ErCrB4 (Pbam)

The starting structure is Materials Project mp-985700.

Method
VASP relaxed the atoms and the lattice in PBE, with PBE PAW potentials (B, Cr_pv, Er_3), a 520 eV cutoff, Gaussian smearing of 0.1 eV and 5×2×8 k-points along the computed cell's own vectors. The spins are collinear and spin–orbit coupling is left out, so no moment has an orbital part. An atom's moment is the part within a sphere round it, so the atoms' moments needn't add up to the cell's. In a test, such moments on V to Ni lay typically 0.2 to 0.4 μB from measured ordered moments. In a test, a search of spin orders like the one below ended with antiparallel spins for three in four known antiferromagnets, and with parallel ones for seven in eight ferromagnets.

Computing times, on virtual CPUs of a shared server
Method | k-points | Work | Runs | Total CPU time
PBE (VASP) | 5×2×8 | 1 cell of 24 atoms, relaxed | 7 | 7.5 h
A total includes any relaxation, mostly from another method's geometry, and further runs for band edges, spin states, other properties or references, whose cells and meshes can differ.

The 4f electrons of Er are frozen in the core, as in Er³⁺, so no computed moment includes theirs. By Hund's rules the free ion has 9 μB, from spin and orbit together, and a crystal's field can lower that. The PBE formation energy is against the pure elements, each relaxed by the same method, and has no fitted corrections. In a test on known compounds, such values lay typically 0.05 eV per atom from measured enthalpies, and over 0.18 in one case of ten. It doesn't show whether the crystal is stable against other compounds.

Results
Net spin moment of the 24-atom cell, without the 4f electrons of Er: PBE gives 0.00 μB
Formation energy: PBE gives −0.692 eV/atom
Volume: PBE gives 9.60 Å³ per atom

In PBE the state given has antiparallel spins that cancel, and a gap at the computed k-points. Its spins started with sizes of 3 μB on Cr. The crystal was first relaxed from a start with parallel spins, and two other patterns of signs were then tried at that geometry. The lower lay 35 meV per atom of Cr below the first state, so it was relaxed in its turn and is the one given. The first had no atom with a moment of 0.1 μB or more, with a net moment of 0.00 μB for this cell. An order that wasn't tried may lie lower. The relaxation kept the symmetry of the atoms and their starting spins. Any distortions of under 0.02 Å were then averaged out.

Structure
The crystal is orthorhombic (Pbam). Its 24-atom cell in JSON:
{"lattice_angstrom": [[5.9079, 0.0, 0.0], [0.0, 11.4145, 0.0], [0.0, 0.0, 3.4175]], "species": ["B", "B", "B", "B", "B", "B", "B", "B", "B", "B", "B", "B", "B", "B", "B", "B", "Cr", "Cr", "Cr", "Cr", "Er", "Er", "Er", "Er"], "fractional": [[0.9755, 0.192, 0.0], [0.0245, 0.808, 0.0], [0.4755, 0.308, 0.0], [0.5245, 0.692, 0.0], [0.7823, 0.3155, 0.0], [0.2177, 0.6845, 0.0], [0.2823, 0.1845, 0.0], [0.7177, 0.8155, 0.0], [0.8634, 0.4676, 0.0], [0.1366, 0.5324, 0.0], [0.3634, 0.0324, 0.0], [0.6366, 0.9676, 0.0], [0.8863, 0.0471, 0.0], [0.1137, 0.9529, 0.0], [0.3863, 0.4529, 0.0], [0.6137, 0.5471, 0.0], [0.6244, 0.419, 0.5], [0.3756, 0.581, 0.5], [0.1244, 0.081, 0.5], [0.8756, 0.919, 0.5], [0.6248, 0.1507, 0.5], [0.3752, 0.8493, 0.5], [0.1248, 0.3493, 0.5], [0.8752, 0.6507, 0.5]]}

Spin moments in μB, without the 4f electrons of Er, in the same order of atoms:
PBE: 0.02 −0.02 −0.02 0.02 −0.02 0.02 0.02 −0.02 −0.02 0.02 0.02 −0.02 0.00 0.00 0.00 0.00 0.99 −0.99 −0.99 0.99 0.00 0.00 0.00 0.00